Relaxed structures: Co3NiSiGe

In Co3NiSiGe, every Ge atom was replaced by Sn or Pb. Each began in the structure of Co3NiSiGe, and the atoms and the lattice relaxed within its symmetry.

Co3NiSiSn (P3m1), held on the lattice of Co3NiSiGe, relaxed in PBEsol (GPAW):
{"group": "P3m1", "cell": {"a": 3.91, "c": 4.902}, "sites": [["Co", "1a", 0, 0, 0.4739], ["Co", "1b", "1/3", "2/3", 0.8421], ["Co", "1c", "2/3", "1/3", 0.1956], ["Ni", "1a", 0, 0, 0.9968], ["Si", "1b", "1/3", "2/3", 0.2989], ["Sn", "1c", "2/3", "1/3", 0.6927]]}
